Relaxed structures: Ni7Sn

Biaxial strain was applied to Ni7Sn in the (0001) plane. Positive strain is tensile. The atoms and the rest of the lattice relaxed, so that the only stress is the imposed one.

Ni7Sn (P-6m2), spin-polarized, relaxed in r2SCAN (VASP):
{"group": "P-6m2", "cell": {"a": 5.093, "c": 4.148}, "sites": [["Ni", "1e", "2/3", "1/3", 0], ["Ni", "3j", 0.1756, 0.3513, 0], ["Ni", "3k", 0.5012, 0.0024, 0.5], ["Sn", "1b", 0, 0, 0.5]]}

Ni7Sn (P-6m2), -1.2% biaxial strain in the (0001) plane, spin-polarized, relaxed in r2SCAN (VASP):
{"group": "P-6m2", "cell": {"a": 5.032, "c": 4.187}, "sites": [["Ni", "1e", "2/3", "1/3", 0], ["Ni", "3j", 0.1749, 0.3498, 0], ["Ni", "3k", 0.5012, 0.0024, 0.5], ["Sn", "1b", 0, 0, 0.5]]}

Ni7Sn (P-6m2), -1.2% biaxial strain in the (0001) plane, spin-polarized, relaxed in PBEsol (VASP):
{"group": "P-6m2", "cell": {"a": 5.01, "c": 4.151}, "sites": [["Ni", "1e", "2/3", "1/3", 0], ["Ni", "3j", 0.1745, 0.3489, 0], ["Ni", "3k", 0.5017, 0.0033, 0.5], ["Sn", "1b", 0, 0, 0.5]]}

Ni7Sn (P-6m2), -2.4% biaxial strain in the (0001) plane, spin-polarized, relaxed in r2SCAN (VASP):
{"group": "P-6m2", "cell": {"a": 4.971, "c": 4.223}, "sites": [["Ni", "1e", "2/3", "1/3", 0], ["Ni", "3j", 0.1742, 0.3484, 0], ["Ni", "3k", 0.5011, 0.0021, 0.5], ["Sn", "1b", 0, 0, 0.5]]}

Ni7Sn (P-6m2), -2.4% biaxial strain in the (0001) plane, spin-polarized, relaxed in PBEsol (VASP):
{"group": "P-6m2", "cell": {"a": 4.949, "c": 4.188}, "sites": [["Ni", "1e", "2/3", "1/3", 0], ["Ni", "3j", 0.1737, 0.3473, 0], ["Ni", "3k", 0.5014, 0.0029, 0.5], ["Sn", "1b", 0, 0, 0.5]]}

Ni7Sn (P-6m2), -3.6% biaxial strain in the (0001) plane, spin-polarized, relaxed in r2SCAN (VASP):
{"group": "P-6m2", "cell": {"a": 4.91, "c": 4.259}, "sites": [["Ni", "1e", "2/3", "1/3", 0], ["Ni", "3j", 0.1734, 0.3468, 0], ["Ni", "3k", 0.5009, 0.0019, 0.5], ["Sn", "1b", 0, 0, 0.5]]}

Ni7Sn (P-6m2), -3.6% biaxial strain in the (0001) plane, spin-polarized, relaxed in PBEsol (VASP):
{"group": "P-6m2", "cell": {"a": 4.888, "c": 4.225}, "sites": [["Ni", "1e", "2/3", "1/3", 0], ["Ni", "3j", 0.1729, 0.3458, 0], ["Ni", "3k", 0.5012, 0.0025, 0.5], ["Sn", "1b", 0, 0, 0.5]]}

Ni7Sn (P-6m2), -3.6% biaxial strain in the (0001) plane, other dimensions held, spin-polarized, relaxed in r2SCAN (VASP):
{"group": "P-6m2", "cell": {"a": 4.91, "c": 4.148}, "sites": [["Ni", "1e", "2/3", "1/3", 0], ["Ni", "3j", 0.1739, 0.3479, 0], ["Ni", "3k", 0.5011, 0.0023, 0.5], ["Sn", "1b", 0, 0, 0.5]]}

Ni7Sn (P-6m2), -3.6% biaxial strain in the (0001) plane, other dimensions held, spin-polarized, relaxed in PBEsol (VASP):
{"group": "P-6m2", "cell": {"a": 4.888, "c": 4.114}, "sites": [["Ni", "1e", "2/3", "1/3", 0], ["Ni", "3j", 0.1735, 0.347, 0], ["Ni", "3k", 0.5014, 0.0029, 0.5], ["Sn", "1b", 0, 0, 0.5]]}
